FeCoAl (P63/mmc)

This crystal was modelled from FeCoGa (P63/mmc) by replacing Ga by Al.

Method
We optimised the atoms and lattice with plane-wave PBEsol in VASP, keeping the symmetry. For comparison we relaxed it with the machine-learned potential MACE-MPA-0 and r2SCAN (GPAW).

Computing times, on virtual CPUs of a shared Intel Xeon server
Method | k-points | One run
PBEsol (VASP) | 10×10×7 | not given
r2SCAN (GPAW) | 10×10×7 | 2.5 min on 8 CPUs
RPA@PBEsol (VASP) | n/a | not given
MACE-MPA-0 | n/a | under 1 s on 1 CPU
PBEsol+DMFT (w2dynamics) | 18×18×14 | not given
One run is the wall time to compute the 6-atom cell from scratch, at fixed geometry with those k-points, plus any analysis of its bands, orbitals and charges, which differs between methods. The RPA's time for a cell covers about twenty starts of its program, on the primitive cell and several k-meshes, which count as one run. DMFT's k-points and times are for primitive cells, which can have fewer atoms, and one run covers its bands and all the iterations of its loop.

A machine-learned potential finds that this structure, once disturbed, distorts and gains at least 117 meV per atom. The density of states is a broadened average over interpolated bands, and can be 20% or more from the value at the Fermi level itself. Bulk FeCoAl was computed with parallel spins. At its relaxed geometry under PBEsol, one antiparallel start ends about 50 meV per magnetic atom higher, and no other order was tried.

Structure
The crystal is hexagonal (P63/mmc). Its primitive cell in extended XYZ format, in Å:
6
Lattice="4.0602 0 0 -2.0301 3.5162 0 0 0 4.8435" pbc="T T T"
Fe 0 0 0
Fe 0 0 2.422
Co 0 2.344 1.211
Co 2.03 1.172 3.633
Al 0 2.344 3.633
Al 2.03 1.172 1.211

Properties
Property | Method and value
Formation energy (eV/atom) | PBEsol gives −0.233, MACE-MPA-0 gives −0.224
Spin moment per atom (μB) | PBEsol gives 1.02, r2SCAN gives 1.28
Volume per atom (Å³) | PBEsol gives 11.52, MACE-MPA-0 gives 12.07
Bulk modulus (GPa) | MACE-MPA-0 gives 176
Density of states at E_F (states/eV per atom) | PBEsol gives 0.85, r2SCAN gives 0.66

It has no band gap in PBEsol, and the states at the Fermi level are mainly Co d and Fe d. The hybrid HSE06 in the program VASP has no result, as it failed a test of convergence. Dynamical mean-field theory (PBEsol+DMFT in w2dynamics; U = 7.3 eV and J = 0.88 eV on Co d; U = 6.6 eV and J = 0.82 eV on Fe d) describes the paramagnet at 600 K. Such results depend on U and J. The paramagnet is a metal whose quasiparticles are damped, so its mass enhancement is rough. It has a mass enhancement of 3.7 and unscreened d moments of up to 1.9 μB.

Stability
At 0 K, MACE-MPA-0 finds it unstable, with imaginary vibration at the zone centre (down to 176i cm⁻¹). The RPA's numerical error is about 5 meV per atom in a crystal with a clear gap and 15 in one without (40 in a magnetic metal), or at times three times that, so it doesn't resolve smaller differences. Its formation energies count from magnetic elements whose own energies can be 0.1 to 0.2 eV per atom off. In RPA@PBEsol (VASP), at the PBEsol geometry and so with some strain energy, this crystal's formation energy from the elements is −0.150 eV/atom.